Relaxed structures: In2AlN2P

In In2AlN2P, every P atom was replaced by As or Sb. Each began in the structure of In2AlN2P, and the atoms and the lattice relaxed within its symmetry.

In2AlN2P (P3m1), relaxed in r2SCAN (VASP):
{"group": "P3m1", "cell": {"a": 3.613, "c": 17.874}, "sites": [["Al", "1a", 0, 0, 0.343], ["Al", "1b", "1/3", "2/3", 0.8473], ["In", "1a", 0, 0, 0.6983], ["In", "1a", 0, 0, 0.9885], ["In", "1b", "1/3", "2/3", 0.1483], ["In", "1b", "1/3", "2/3", 0.4863], ["N", "1a", 0, 0, 0.1094], ["N", "1a", 0, 0, 0.4483], ["N", "1a", 0, 0, 0.8202], ["N", "1b", "1/3", "2/3", 0.9509], ["P", "1b", "1/3", "2/3", 0.2908], ["P", "1b", "1/3", "2/3", 0.6286]]}

In2AlN2P (P3m1), relaxed in GAM (VASP):
{"group": "P3m1", "cell": {"a": 3.67, "c": 18.01}, "sites": [["Al", "1a", 0, 0, 0.3425], ["Al", "1b", "1/3", "2/3", 0.8472], ["In", "1a", 0, 0, 0.6954], ["In", "1a", 0, 0, 0.9887], ["In", "1b", "1/3", "2/3", 0.1503], ["In", "1b", "1/3", "2/3", 0.4869], ["N", "1a", 0, 0, 0.1106], ["N", "1a", 0, 0, 0.4477], ["N", "1a", 0, 0, 0.8186], ["N", "1b", "1/3", "2/3", 0.9503], ["P", "1b", "1/3", "2/3", 0.2928], ["P", "1b", "1/3", "2/3", 0.629]]}

In2AlN2As (P3m1), relaxed in r2SCAN (VASP):
{"group": "P3m1", "cell": {"a": 3.651, "c": 18.201}, "sites": [["Al", "1a", 0, 0, 0.3445], ["Al", "1b", "1/3", "2/3", 0.8502], ["As", "1b", "1/3", "2/3", 0.2876], ["As", "1b", "1/3", "2/3", 0.6289], ["In", "1a", 0, 0, 0.7045], ["In", "1a", 0, 0, 0.9875], ["In", "1b", "1/3", "2/3", 0.1429], ["In", "1b", "1/3", "2/3", 0.4835], ["N", "1a", 0, 0, 0.1065], ["N", "1a", 0, 0, 0.448], ["N", "1a", 0, 0, 0.824], ["N", "1b", "1/3", "2/3", 0.9518]]}

In2AlN2As (P3m1), relaxed in PBEsol (VASP):
{"group": "P3m1", "cell": {"a": 3.627, "c": 18.294}, "sites": [["Al", "1a", 0, 0, 0.3453], ["Al", "1b", "1/3", "2/3", 0.8502], ["As", "1b", "1/3", "2/3", 0.2858], ["As", "1b", "1/3", "2/3", 0.6288], ["In", "1a", 0, 0, 0.7064], ["In", "1a", 0, 0, 0.9874], ["In", "1b", "1/3", "2/3", 0.1416], ["In", "1b", "1/3", "2/3", 0.4838], ["N", "1a", 0, 0, 0.1058], ["N", "1a", 0, 0, 0.4484], ["N", "1a", 0, 0, 0.8247], ["N", "1b", "1/3", "2/3", 0.9519]]}

In2AlN2As (P3m1), relaxed in GAM (VASP):
{"group": "P3m1", "cell": {"a": 3.725, "c": 18.527}, "sites": [["Al", "1a", 0, 0, 0.3438], ["Al", "1b", "1/3", "2/3", 0.8515], ["As", "1b", "1/3", "2/3", 0.2888], ["As", "1b", "1/3", "2/3", 0.6298], ["In", "1a", 0, 0, 0.7047], ["In", "1a", 0, 0, 0.9876], ["In", "1b", "1/3", "2/3", 0.1432], ["In", "1b", "1/3", "2/3", 0.4821], ["N", "1a", 0, 0, 0.1064], ["N", "1a", 0, 0, 0.4464], ["N", "1a", 0, 0, 0.8241], ["N", "1b", "1/3", "2/3", 0.9515]]}

In2AlN2Sb (P3m1), unstable to distortion according to a learned potential, relaxed in r2SCAN (VASP):
{"group": "P3m1", "cell": {"a": 3.487, "c": 21.804}, "sites": [["Al", "1a", 0, 0, 0.3385], ["Al", "1b", "1/3", "2/3", 0.8791], ["In", "1a", 0, 0, 0.7539], ["In", "1a", 0, 0, 0.9954], ["In", "1b", "1/3", "2/3", 0.1289], ["In", "1b", "1/3", "2/3", 0.4636], ["N", "1a", 0, 0, 0.0982], ["N", "1a", 0, 0, 0.4208], ["N", "1a", 0, 0, 0.8601], ["N", "1b", "1/3", "2/3", 0.9663], ["Sb", "1b", "1/3", "2/3", 0.2632], ["Sb", "1b", "1/3", "2/3", 0.592]]}

In2AlN2Sb (P3m1), unstable to distortion according to a learned potential, relaxed in PBEsol (VASP):
{"group": "P3m1", "cell": {"a": 3.454, "c": 21.625}, "sites": [["Al", "1a", 0, 0, 0.3438], ["Al", "1b", "1/3", "2/3", 0.8738], ["In", "1a", 0, 0, 0.7479], ["In", "1a", 0, 0, 0.9928], ["In", "1b", "1/3", "2/3", 0.1279], ["In", "1b", "1/3", "2/3", 0.4702], ["N", "1a", 0, 0, 0.0958], ["N", "1a", 0, 0, 0.4271], ["N", "1a", 0, 0, 0.8543], ["N", "1b", "1/3", "2/3", 0.962], ["Sb", "1b", "1/3", "2/3", 0.2641], ["Sb", "1b", "1/3", "2/3", 0.6004]]}

In2AlN2As (P3m1), held on the lattice of In2AlN2P, relaxed in r2SCAN (VASP):
{"group": "P3m1", "cell": {"a": 3.613, "c": 17.874}, "sites": [["Al", "1a", 0, 0, 0.3442], ["Al", "1b", "1/3", "2/3", 0.8497], ["As", "1b", "1/3", "2/3", 0.2873], ["As", "1b", "1/3", "2/3", 0.6282], ["In", "1a", 0, 0, 0.7044], ["In", "1a", 0, 0, 0.9873], ["In", "1b", "1/3", "2/3", 0.143], ["In", "1b", "1/3", "2/3", 0.4833], ["N", "1a", 0, 0, 0.1071], ["N", "1a", 0, 0, 0.4485], ["N", "1a", 0, 0, 0.8247], ["N", "1b", "1/3", "2/3", 0.9524]]}

In2AlN2As (P3m1), held on the lattice of In2AlN2P, relaxed in PBEsol (VASP):
{"group": "P3m1", "cell": {"a": 3.597, "c": 17.892}, "sites": [["Al", "1a", 0, 0, 0.3451], ["Al", "1b", "1/3", "2/3", 0.8494], ["As", "1b", "1/3", "2/3", 0.2857], ["As", "1b", "1/3", "2/3", 0.6283], ["In", "1a", 0, 0, 0.7057], ["In", "1a", 0, 0, 0.9869], ["In", "1b", "1/3", "2/3", 0.1415], ["In", "1b", "1/3", "2/3", 0.4837], ["N", "1a", 0, 0, 0.1065], ["N", "1a", 0, 0, 0.4494], ["N", "1a", 0, 0, 0.8253], ["N", "1b", "1/3", "2/3", 0.9525]]}

In2AlN2As (P3m1), held on the lattice of In2AlN2P, relaxed in GAM (VASP):
{"group": "P3m1", "cell": {"a": 3.67, "c": 18.01}, "sites": [["Al", "1a", 0, 0, 0.3441], ["Al", "1b", "1/3", "2/3", 0.8499], ["As", "1b", "1/3", "2/3", 0.2885], ["As", "1b", "1/3", "2/3", 0.6291], ["In", "1a", 0, 0, 0.7042], ["In", "1a", 0, 0, 0.9867], ["In", "1b", "1/3", "2/3", 0.1431], ["In", "1b", "1/3", "2/3", 0.4828], ["N", "1a", 0, 0, 0.107], ["N", "1a", 0, 0, 0.4481], ["N", "1a", 0, 0, 0.8247], ["N", "1b", "1/3", "2/3", 0.9517]]}
